Relaxed structures: Cd7Se6Te

In Cd7Se6Te, one Se atom in 12 (site 2 of 3) was replaced by P, Cl or As. All runs used one cell of 28 atoms, in which the atoms and the lattice relaxed.

Cd7Se6Te (I-4m2), relaxed in r2SCAN:
{"group": "I-4m2", "cell": {"a": 4.389, "c": 43.172}, "sites": [["Cd", "2a", 0, 0, 0], ["Cd", "4e", 0, 0, 0.1395], ["Cd", "4e", 0, 0, 0.2904], ["Cd", "4e", 0, 0, 0.4302], ["Se", "4f", 0, 0.5, 0.1046], ["Se", "4f", 0, 0.5, 0.5349], ["Se", "4f", 0, 0.5, 0.6745], ["Te", "2c", 0, 0.5, 0.25]]}

Cd7Se6Te (I-4m2), relaxed in PBEsol:
{"group": "I-4m2", "cell": {"a": 4.351, "c": 42.792}, "sites": [["Cd", "2a", 0, 0, 0], ["Cd", "4e", 0, 0, 0.1396], ["Cd", "4e", 0, 0, 0.2903], ["Cd", "4e", 0, 0, 0.4302], ["Se", "4f", 0, 0.5, 0.1047], ["Se", "4f", 0, 0.5, 0.5349], ["Se", "4f", 0, 0.5, 0.6746], ["Te", "2c", 0, 0.5, 0.25]]}

Cd7Se6Te (I-4m2), relaxed in HISS:
{"group": "I-4m2", "cell": {"a": 4.365, "c": 43.094}, "sites": [["Cd", "2a", 0, 0, 0], ["Cd", "4e", 0, 0, 0.1396], ["Cd", "4e", 0, 0, 0.2903], ["Cd", "4e", 0, 0, 0.4302], ["Se", "4f", 0, 0.5, 0.1047], ["Se", "4f", 0, 0.5, 0.5349], ["Se", "4f", 0, 0.5, 0.6746], ["Te", "2c", 0, 0.5, 0.25]]}

Cd7Se6Te (I-4m2), relaxed in HSE06:
{"group": "I-4m2", "cell": {"a": 4.391, "c": 43.342}, "sites": [["Cd", "2a", 0, 0, 0], ["Cd", "4e", 0, 0, 0.1396], ["Cd", "4e", 0, 0, 0.2903], ["Cd", "4e", 0, 0, 0.4302], ["Se", "4f", 0, 0.5, 0.1047], ["Se", "4f", 0, 0.5, 0.5349], ["Se", "4f", 0, 0.5, 0.6746], ["Te", "2c", 0, 0.5, 0.25]]}

P substituting for Se (site 2 of 3) in Cd7Se6Te (I-4m2), 1 in 12, spin-polarized, relaxed in r2SCAN:
28
Lattice="-4.3408 4.3441 0 -4.3408 -4.3441 0 2.1704 2.172 21.8539" pbc="T T T"
Cd -4.341 -4.336 0.033
Cd -4.341 -0.008 0.033
Se -6.511 0 1.547
Se -2.17 0 1.547
Cd -6.407 2.172 3.117
Cd -2.274 2.172 3.117
Se -4.341 -2.172 4.58
P -4.341 2.172 4.577
Cd -4.341 0.102 6.017
Cd -4.341 4.242 6.017
Se -6.511 0 7.613
Se -2.17 0 7.613
Cd -2.178 -2.172 9.117
Cd -2.162 2.172 9.117
Te -4.341 -2.172 10.917
Te -4.341 2.172 10.908
Cd -4.341 0.005 12.688
Cd -4.34 4.339 12.688
Se -2.17 0 14.219
Se -2.17 4.344 14.22
Cd -2.171 -2.171 15.763
Cd -2.17 2.171 15.763
Se -4.341 2.172 17.281
Se 0 2.172 17.282
Cd -4.346 0 18.824
Cd -4.336 4.344 18.824
Se -2.17 0 20.334
Se -2.17 4.344 20.345

P substituting for Se (site 2 of 3) in Cd7Se6Te (I-4m2), 1 in 12, spin-polarized, relaxed in PBEsol:
28
Lattice="-4.2944 4.3131 0 -4.2943 -4.313 0 2.1472 2.1565 21.6548" pbc="T T T"
Cd -4.294 -4.304 0.034
Cd -4.294 -0.009 0.034
Se -6.442 0 1.542
Se -2.147 0 1.542
Cd -6.339 2.157 3.093
Cd -2.25 2.157 3.093
Se -4.294 -2.156 4.544
P -4.294 2.157 4.546
Cd -4.294 0.1 5.955
Cd -4.294 4.214 5.955
Se -6.442 0 7.543
Se -2.147 0 7.543
Cd -2.152 -2.156 9.029
Cd -2.142 2.156 9.029
Te -4.294 -2.156 10.815
Te -4.294 2.157 10.811
Cd -4.295 0.003 12.565
Cd -4.294 4.31 12.565
Se -2.147 0 14.086
Se -2.147 4.313 14.089
Cd -2.148 -2.155 15.614
Cd -2.147 2.155 15.614
Se -4.294 2.157 17.125
Se 0 2.157 17.126
Cd -4.3 0 18.65
Cd -4.289 4.313 18.65
Se -2.147 0 20.154
Se -2.147 4.313 20.167

Cl substituting for Se (site 2 of 3) in Cd7Se6Te (I-4m2), 1 in 12, spin-polarized, relaxed in r2SCAN:
28
Lattice="-4.4122 4.4094 0 -4.4122 -4.4093 0 2.2061 2.2047 21.6919" pbc="T T T"
Se -6.618 0 1.487
Se -2.206 0 1.486
Cd -2.293 -2.205 2.933
Cd -2.119 2.205 2.933
Se -4.412 -2.205 4.542
Cl -4.412 2.205 4.544
Cd -4.412 -0.084 6.147
Cd 0 0.084 6.147
Se -6.618 0 7.597
Se -2.206 0 7.597
Cd -6.612 2.204 9.15
Cd -2.212 2.205 9.15
Te -4.412 2.205 10.881
Te 0 2.205 10.87
Cd -4.411 -0.004 12.634
Cd -0.001 0.004 12.634
Se -2.206 0 14.132
Se -2.206 4.409 14.13
Cd -6.617 2.204 15.64
Cd -2.207 2.206 15.64
Se -4.412 2.205 17.14
Se 0 2.205 17.138
Cd -4.408 -0.001 18.634
Cd -0.004 0.001 18.634
Se -2.206 4.409 20.143
Se -2.206 0 20.154
Cd -6.618 2.199 21.629
Cd -2.206 2.21 21.629

Cl substituting for Se (site 2 of 3) in Cd7Se6Te (I-4m2), 1 in 12, spin-polarized, relaxed in PBEsol:
28
Lattice="-4.3716 4.3653 0 -4.3718 -4.3655 0 2.1859 2.1827 21.5012" pbc="T T T"
Se -6.558 0 1.474
Se -2.186 0 1.474
Cd -2.265 -2.183 2.917
Cd -2.107 2.183 2.917
Se -4.372 -2.183 4.501
Cl -4.372 2.183 4.499
Cd -4.372 -0.079 6.094
Cd 0 0.079 6.094
Se -6.558 0 7.534
Se -2.186 0 7.534
Cd -6.553 2.183 9.069
Cd -2.19 2.183 9.069
Te -4.372 2.183 10.778
Te 0 2.183 10.771
Cd -4.371 -0.003 12.514
Cd 0 0.003 12.514
Se -2.186 0 14
Se -2.186 4.365 13.999
Cd -6.557 2.182 15.499
Cd -2.186 2.183 15.499
Se -4.372 2.183 16.99
Se 0 2.183 16.989
Cd -4.37 0 18.472
Cd -0.002 0 18.472
Se -2.186 0 19.978
Se -2.186 4.365 19.974
Cd -6.557 2.18 21.447
Cd -2.186 2.186 21.447

As substituting for Se (site 2 of 3) in Cd7Se6Te (I-4m2), 1 in 12, spin-polarized, relaxed in r2SCAN:
28
Lattice="-4.3495 4.3548 0 -4.3495 -4.3548 0 2.1747 2.1774 21.9226" pbc="T T T"
Se -6.524 0 1.506
Se -2.175 0 1.506
Cd -6.472 2.177 3.064
Cd -2.227 2.177 3.064
Se -4.349 -2.177 4.595
As -4.349 2.177 4.593
Cd -4.349 0.052 6.103
Cd -4.35 4.303 6.103
Se -6.524 0 7.683
Se -2.175 0 7.683
Cd -6.521 2.177 9.193
Cd -2.178 2.177 9.193
Te -4.349 2.177 10.981
Te 0 2.177 10.973
Cd -4.349 -0.002 12.744
Cd 0 0.002 12.744
Se -2.175 0 14.274
Se -2.175 4.355 14.273
Cd -6.524 2.177 15.809
Cd -2.175 2.178 15.809
Se -4.349 2.177 17.327
Se 0 2.177 17.326
Cd -4.348 0 18.86
Cd -0.001 0 18.86
Se -2.175 0 20.378
Se -2.175 4.355 20.373
Cd -2.175 2.179 21.912
Cd -2.175 6.531 21.912

As substituting for Se (site 2 of 3) in Cd7Se6Te (I-4m2), 1 in 12, spin-polarized, relaxed in PBEsol:
28
Lattice="-4.3127 4.3163 0 -4.3128 -4.3164 0 2.1564 2.1582 21.723" pbc="T T T"
Se -6.469 0 1.496
Se -2.156 0 1.496
Cd -6.422 2.158 3.04
Cd -2.204 2.158 3.04
Se -4.313 -2.158 4.557
As -4.313 2.158 4.55
Cd -4.313 0.05 6.05
Cd -4.313 4.266 6.05
Se -6.469 0 7.613
Se -2.156 0 7.614
Cd -6.465 2.158 9.112
Cd -2.161 2.158 9.112
Te -4.313 2.158 10.88
Te 0 2.158 10.869
Cd -4.312 -0.003 12.623
Cd -0.001 0.003 12.623
Se -2.156 0 14.139
Se -2.156 4.316 14.137
Cd -6.468 2.157 15.661
Cd -2.157 2.159 15.661
Se -4.313 2.158 17.167
Se 0 2.158 17.166
Cd -4.31 -0.001 18.687
Cd -0.002 0.001 18.687
Se -2.156 0 20.196
Se -2.156 4.316 20.187
Cd -2.156 2.162 21.715
Cd -2.156 6.471 21.715
